Relaxed structures: Pd2PtIn3

In Pd2PtIn3, every Pt atom was replaced by Ni, Cu, Rh or Au. Each began in the structure of Pd2PtIn3, and the atoms and the lattice relaxed within its symmetry.

Pd2PtIn3 (P-3m1), relaxed in PBEsol (our DFT code):
{"group": "P-3m1", "cell": {"a": 4.589, "c": 5.677}, "sites": [["In", "1b", 0, 0, 0.5], ["In", "2d", "1/3", "2/3", 0.162], ["Pd", "2d", "1/3", "2/3", 0.6528], ["Pt", "1a", 0, 0, 0]]}

Pd2PtIn3 (P-3m1), relaxed in BEEF-vdW (VASP):
{"group": "P-3m1", "cell": {"a": 4.701, "c": 5.832}, "sites": [["In", "1b", 0, 0, 0.5], ["In", "2d", "1/3", "2/3", 0.1604], ["Pd", "2d", "1/3", "2/3", 0.6505], ["Pt", "1a", 0, 0, 0]]}

Pd2PtIn3 (P-3m1), relaxed in LDA (VASP):
{"group": "P-3m1", "cell": {"a": 4.551, "c": 5.633}, "sites": [["In", "1b", 0, 0, 0.5], ["In", "2d", "1/3", "2/3", 0.1626], ["Pd", "2d", "1/3", "2/3", 0.6532], ["Pt", "1a", 0, 0, 0]]}

Pd2PtIn3 (P-3m1), relaxed in r2SCAN+rVV10 (our DFT code):
{"group": "P-3m1", "cell": {"a": 4.595, "c": 5.685}, "sites": [["In", "1b", 0, 0, 0.5], ["In", "2d", "1/3", "2/3", 0.1611], ["Pd", "2d", "1/3", "2/3", 0.6508], ["Pt", "1a", 0, 0, 0]]}

Pd2PtIn3 (P-3m1), relaxed in HSE06 (our DFT code):
{"group": "P-3m1", "cell": {"a": 4.636, "c": 5.652}, "sites": [["In", "1b", 0, 0, 0.5], ["In", "2d", "1/3", "2/3", 0.1613], ["Pd", "2d", "1/3", "2/3", 0.6543], ["Pt", "1a", 0, 0, 0]]}

Pd2PtIn3 (P-3m1), relaxed in HSE12s (our DFT code):
{"group": "P-3m1", "cell": {"a": 4.631, "c": 5.64}, "sites": [["In", "1b", 0, 0, 0.5], ["In", "2d", "1/3", "2/3", 0.1617], ["Pd", "2d", "1/3", "2/3", 0.6555], ["Pt", "1a", 0, 0, 0]]}

Pd2PtIn3 (P-3m1), relaxed in rev-vdW-DF2 (CP2K):
{"group": "P-3m1", "cell": {"a": 4.658, "c": 5.774}, "sites": [["In", "1b", 0, 0, 0.5], ["In", "2d", "1/3", "2/3", 0.1601], ["Pd", "2d", "1/3", "2/3", 0.6492], ["Pt", "1a", 0, 0, 0]]}

NiPd2In3 (P-3m1), relaxed in PBEsol (our DFT code):
{"group": "P-3m1", "cell": {"a": 4.52, "c": 5.583}, "sites": [["In", "1b", 0, 0, 0.5], ["In", "2d", "1/3", "2/3", 0.1555], ["Ni", "1a", 0, 0, 0], ["Pd", "2d", "1/3", "2/3", 0.6613]]}

NiPd2In3 (P-3m1), relaxed in LDA (VASP):
{"group": "P-3m1", "cell": {"a": 4.477, "c": 5.538}, "sites": [["In", "1b", 0, 0, 0.5], ["In", "2d", "1/3", "2/3", 0.1546], ["Ni", "1a", 0, 0, 0], ["Pd", "2d", "1/3", "2/3", 0.6605]]}

NiPd2In3 (P-3m1), relaxed in r2SCAN+rVV10 (our DFT code):
{"group": "P-3m1", "cell": {"a": 4.526, "c": 5.589}, "sites": [["In", "1b", 0, 0, 0.5], ["In", "2d", "1/3", "2/3", 0.1559], ["Ni", "1a", 0, 0, 0], ["Pd", "2d", "1/3", "2/3", 0.6624]]}

NiPd2In3 (P-3m1), relaxed in HSE06 (our DFT code):
{"group": "P-3m1", "cell": {"a": 4.568, "c": 5.564}, "sites": [["In", "1b", 0, 0, 0.5], ["In", "2d", "1/3", "2/3", 0.1538], ["Ni", "1a", 0, 0, 0], ["Pd", "2d", "1/3", "2/3", 0.6586]]}

NiPd2In3 (P-3m1), relaxed in HSE12s (our DFT code):
{"group": "P-3m1", "cell": {"a": 4.561, "c": 5.557}, "sites": [["In", "1b", 0, 0, 0.5], ["In", "2d", "1/3", "2/3", 0.1536], ["Ni", "1a", 0, 0, 0], ["Pd", "2d", "1/3", "2/3", 0.6583]]}

CuPd2In3 (P-3m1), relaxed in PBEsol (our DFT code):
{"group": "P-3m1", "cell": {"a": 4.571, "c": 5.605}, "sites": [["Cu", "1a", 0, 0, 0], ["In", "1b", 0, 0, 0.5], ["In", "2d", "1/3", "2/3", 0.1616], ["Pd", "2d", "1/3", "2/3", 0.663]]}

CuPd2In3 (P-3m1), relaxed in LDA (VASP):
{"group": "P-3m1", "cell": {"a": 4.529, "c": 5.554}, "sites": [["Cu", "1a", 0, 0, 0], ["In", "1b", 0, 0, 0.5], ["In", "2d", "1/3", "2/3", 0.1608], ["Pd", "2d", "1/3", "2/3", 0.6627]]}

CuPd2In3 (P-3m1), relaxed in r2SCAN+rVV10 (our DFT code):
{"group": "P-3m1", "cell": {"a": 4.573, "c": 5.611}, "sites": [["Cu", "1a", 0, 0, 0], ["In", "1b", 0, 0, 0.5], ["In", "2d", "1/3", "2/3", 0.1628], ["Pd", "2d", "1/3", "2/3", 0.6656]]}

CuPd2In3 (P-3m1), relaxed in HSE06 (our DFT code):
{"group": "P-3m1", "cell": {"a": 4.596, "c": 5.684}, "sites": [["Cu", "1a", 0, 0, 0], ["In", "1b", 0, 0, 0.5], ["In", "2d", "1/3", "2/3", 0.1651], ["Pd", "2d", "1/3", "2/3", 0.6682]]}

CuPd2In3 (P-3m1), relaxed in HSE12s (our DFT code):
{"group": "P-3m1", "cell": {"a": 4.595, "c": 5.68}, "sites": [["Cu", "1a", 0, 0, 0], ["In", "1b", 0, 0, 0.5], ["In", "2d", "1/3", "2/3", 0.1666], ["Pd", "2d", "1/3", "2/3", 0.6701]]}

Pd2RhIn3 (P-3m1), relaxed in PBEsol (our DFT code):
{"group": "P-3m1", "cell": {"a": 4.571, "c": 5.577}, "sites": [["In", "1b", 0, 0, 0.5], ["In", "2d", "1/3", "2/3", 0.1635], ["Pd", "2d", "1/3", "2/3", 0.6671], ["Rh", "1a", 0, 0, 0]]}

Pd2RhIn3 (P-3m1), relaxed in LDA (VASP):
{"group": "P-3m1", "cell": {"a": 4.533, "c": 5.531}, "sites": [["In", "1b", 0, 0, 0.5], ["In", "2d", "1/3", "2/3", 0.1638], ["Pd", "2d", "1/3", "2/3", 0.6672], ["Rh", "1a", 0, 0, 0]]}

Pd2RhIn3 (P-3m1), relaxed in r2SCAN+rVV10 (our DFT code):
{"group": "P-3m1", "cell": {"a": 4.577, "c": 5.586}, "sites": [["In", "1b", 0, 0, 0.5], ["In", "2d", "1/3", "2/3", 0.163], ["Pd", "2d", "1/3", "2/3", 0.6664], ["Rh", "1a", 0, 0, 0]]}

Pd2RhIn3 (P-3m1), relaxed in HSE06 (our DFT code):
{"group": "P-3m1", "cell": {"a": 4.593, "c": 5.62}, "sites": [["In", "1b", 0, 0, 0.5], ["In", "2d", "1/3", "2/3", 0.1626], ["Pd", "2d", "1/3", "2/3", 0.6675], ["Rh", "1a", 0, 0, 0]]}

Pd2RhIn3 (P-3m1), relaxed in HSE12s (our DFT code):
{"group": "P-3m1", "cell": {"a": 4.586, "c": 5.608}, "sites": [["In", "1b", 0, 0, 0.5], ["In", "2d", "1/3", "2/3", 0.1614], ["Pd", "2d", "1/3", "2/3", 0.666], ["Rh", "1a", 0, 0, 0]]}

Pd2AuIn3 (P-3m1), relaxed in PBEsol (our DFT code):
{"group": "P-3m1", "cell": {"a": 4.64, "c": 5.775}, "sites": [["Au", "1a", 0, 0, 0], ["In", "1b", 0, 0, 0.5], ["In", "2d", "1/3", "2/3", 0.169], ["Pd", "2d", "1/3", "2/3", 0.649]]}

Pd2AuIn3 (P-3m1), relaxed in BEEF-vdW (VASP):
{"group": "P-3m1", "cell": {"a": 4.77, "c": 5.958}, "sites": [["Au", "1a", 0, 0, 0], ["In", "1b", 0, 0, 0.5], ["In", "2d", "1/3", "2/3", 0.1697], ["Pd", "2d", "1/3", "2/3", 0.6474]]}

Pd2AuIn3 (P-3m1), relaxed in LDA (VASP):
{"group": "P-3m1", "cell": {"a": 4.598, "c": 5.727}, "sites": [["Au", "1a", 0, 0, 0], ["In", "1b", 0, 0, 0.5], ["In", "2d", "1/3", "2/3", 0.1691], ["Pd", "2d", "1/3", "2/3", 0.6496]]}

Pd2AuIn3 (P-3m1), relaxed in r2SCAN+rVV10 (our DFT code):
{"group": "P-3m1", "cell": {"a": 4.644, "c": 5.791}, "sites": [["Au", "1a", 0, 0, 0], ["In", "1b", 0, 0, 0.5], ["In", "2d", "1/3", "2/3", 0.1687], ["Pd", "2d", "1/3", "2/3", 0.6478]]}

Pd2AuIn3 (P-3m1), relaxed in HSE06 (our DFT code):
{"group": "P-3m1", "cell": {"a": 4.668, "c": 5.824}, "sites": [["Au", "1a", 0, 0, 0], ["In", "1b", 0, 0, 0.5], ["In", "2d", "1/3", "2/3", 0.1712], ["Pd", "2d", "1/3", "2/3", 0.6511]]}

Pd2AuIn3 (P-3m1), relaxed in HSE12s (our DFT code):
{"group": "P-3m1", "cell": {"a": 4.665, "c": 5.808}, "sites": [["Au", "1a", 0, 0, 0], ["In", "1b", 0, 0, 0.5], ["In", "2d", "1/3", "2/3", 0.1729], ["Pd", "2d", "1/3", "2/3", 0.6542]]}

Pd2AuIn3 (P-3m1), relaxed in rev-vdW-DF2 (CP2K):
{"group": "P-3m1", "cell": {"a": 4.708, "c": 5.881}, "sites": [["Au", "1a", 0, 0, 0], ["In", "1b", 0, 0, 0.5], ["In", "2d", "1/3", "2/3", 0.1681], ["Pd", "2d", "1/3", "2/3", 0.6463]]}

NiPd2In3 (P-3m1), held on the lattice of Pd2PtIn3, relaxed in r2SCAN (our DFT code):
{"group": "P-3m1", "cell": {"a": 4.613, "c": 5.722}, "sites": [["In", "1b", 0, 0, 0.5], ["In", "2d", "1/3", "2/3", 0.1558], ["Ni", "1a", 0, 0, 0], ["Pd", "2d", "1/3", "2/3", 0.6626]]}

NiPd2In3 (P-3m1), held on the lattice of Pd2PtIn3, relaxed in PBEsol (our DFT code):
{"group": "P-3m1", "cell": {"a": 4.589, "c": 5.677}, "sites": [["In", "1b", 0, 0, 0.5], ["In", "2d", "1/3", "2/3", 0.1555], ["Ni", "1a", 0, 0, 0], ["Pd", "2d", "1/3", "2/3", 0.6609]]}

NiPd2In3 (P-3m1), held on the lattice of Pd2PtIn3, relaxed in LDA (VASP):
{"group": "P-3m1", "cell": {"a": 4.551, "c": 5.634}, "sites": [["In", "1b", 0, 0, 0.5], ["In", "2d", "1/3", "2/3", 0.1544], ["Ni", "1a", 0, 0, 0], ["Pd", "2d", "1/3", "2/3", 0.6597]]}

NiPd2In3 (P-3m1), held on the lattice of Pd2PtIn3, relaxed in r2SCAN+rVV10 (our DFT code):
{"group": "P-3m1", "cell": {"a": 4.595, "c": 5.686}, "sites": [["In", "1b", 0, 0, 0.5], ["In", "2d", "1/3", "2/3", 0.1559], ["Ni", "1a", 0, 0, 0], ["Pd", "2d", "1/3", "2/3", 0.6623]]}

NiPd2In3 (P-3m1), held on the lattice of Pd2PtIn3, relaxed in HSE06 (our DFT code):
{"group": "P-3m1", "cell": {"a": 4.635, "c": 5.654}, "sites": [["In", "1b", 0, 0, 0.5], ["In", "2d", "1/3", "2/3", 0.1537], ["Ni", "1a", 0, 0, 0], ["Pd", "2d", "1/3", "2/3", 0.658]]}

NiPd2In3 (P-3m1), held on the lattice of Pd2PtIn3, relaxed in HSE12s (our DFT code):
{"group": "P-3m1", "cell": {"a": 4.631, "c": 5.64}, "sites": [["In", "1b", 0, 0, 0.5], ["In", "2d", "1/3", "2/3", 0.1536], ["Ni", "1a", 0, 0, 0], ["Pd", "2d", "1/3", "2/3", 0.6578]]}
